Crystal record: Mg4WSiO8 (P3m1)

This crystal was derived from Mg4SnSiO8 (P3m1; itself made from Mg2SiO4 by substitution) by replacing Sn by W.

Method
VASP relaxed the cell in r2SCAN, with PBE PAW potentials (O, Mg, Si, W_sv), a 520 eV cutoff, Gaussian smearing of 0.1 eV. A copy was also relaxed with the machine-learned potential PET-OMat-S.

Computing times, on virtual CPUs of a shared Intel Xeon server
Method | k-points | One run
r2SCAN (VASP) | 7×7×7 | not given
r2SCAN (GPAW) | 7×7×7 | 8.1 min on 8 CPUs
TPSS (VASP) | 7×7×7 | not given
PET-OMat-S | n/a | under 1 s on 1 CPU
One run is the wall time to compute the 14-atom cell from scratch, at fixed geometry with those k-points, plus any analysis of its bands, orbitals and charges, which differs between methods.

A machine-learned potential finds that this structure, once disturbed, distorts and gains at least 34 meV per atom. The density of states is a broadened average over interpolated bands, and can be 20% or more from the value at the Fermi level itself.

Structure
The crystal is trigonal, P3m1 (No. 156), with a = 5.955 Å, c = 5.027 Å. Its sites are O 1b (1/3, 2/3, 0.257), 3d (0.3493, 0.1746, 0.250), 1c (2/3, 1/3, 0.671), 3d (0.1889, 0.3779, 0.786); Mg 3d (0.0077, 0.5039, 0.489), 1a (0, 0, 0.026); Si 1b (1/3, 2/3, 0.930); W 1c (2/3, 1/3, 0.039).

Properties
Property | r2SCAN | PET-OMat-S
Formation energy (eV/atom) | −2.572 | n/a
Volume per atom (Å³) | 11.03 | 11.67
Density of states within 0.4 eV of E_F (states/eV per atom) | 0.40 | n/a

It has no band gap in r2SCAN, and the states at the Fermi level are mainly W d.

Stability
At 0 K, PET-OMat-S finds it unstable against strain.